Ga4B2N3Sb3 (Cm)

This crystal was built from Ga4Al2N3Sb3 (Cm; itself made from GaN by substitution) by replacing Al by B.

Method
VASP relaxed the cell in r2SCAN, with PBE PAW potentials (B, N, Ga_d, Sb), a 520 eV cutoff, Gaussian smearing of 0.1 eV. A copy was also relaxed with PBEsol (VASP).

Computing times, on virtual CPUs of a shared Intel Xeon server
Method | k-points | One run
r2SCAN (VASP) | 9×5×9 | 3.4 min on 12 CPUs
PBEsol (VASP) | 9×5×9 | 2.8 min on 6 CPUs
rSCAN (VASP) | 9×5×9 | 6.3 min on 8 CPUs
One run is the wall time to compute the 12-atom cell from scratch, at fixed geometry with those k-points, plus any analysis of its bands, orbitals and charges, which differs between methods.

An atom moved by 1.9 Å as the cell relaxed, so its bonds may not be those that it was built with. The cell's proportions changed by 28% as it relaxed. A machine-learned potential finds that this structure, once disturbed, distorts and gains at least 12 meV per atom. In a related crystal, the density of states within 0.4 eV of E_F still moved on a denser k-mesh. The density of states is a broadened average over interpolated bands, and can be 20% or more from the value at the Fermi level itself.

Structure
The crystal is monoclinic (Cm). Its primitive cell in fractional coordinates:
a, b, c = 3.021, 7.361, 11.523 Å; α, β, γ = 126.64°, 97.53°, 90°
N 0.4265 0.2535 0.8529
N 0.0874 0.6371 0.1748
N 0.8147 0.1351 0.6295
B 0.887 0.2269 0.774
B 0.7415 0.9967 0.4829
Ga 0.5355 0.4568 0.0709
Ga 0.3837 0.9145 0.7674
Ga 0.1877 0.7123 0.3753
Ga 0.1607 0.0023 0.3215
Sb 0.577 0.1475 0.1539
Sb 0.2521 0.5143 0.5042
Sb 0.9463 0.7528 0.8926

Properties
Property | Method and value
Formation energy (eV/atom) | r2SCAN gives 0.059, PBEsol gives 0.032
Volume per atom (Å³) | r2SCAN gives 16.90, PBEsol gives 16.36
Density of states within 0.4 eV of E_F (states/eV per atom) | r2SCAN gives 0.23, PBEsol gives 0.27

It has no band gap in r2SCAN.

Stability
At 0 K, the machine-learned potential PET-MAD-S 1.6 finds it unstable, with imaginary vibration at the zone centre (down to 61i cm⁻¹). In r2SCAN it is unstable against its elements.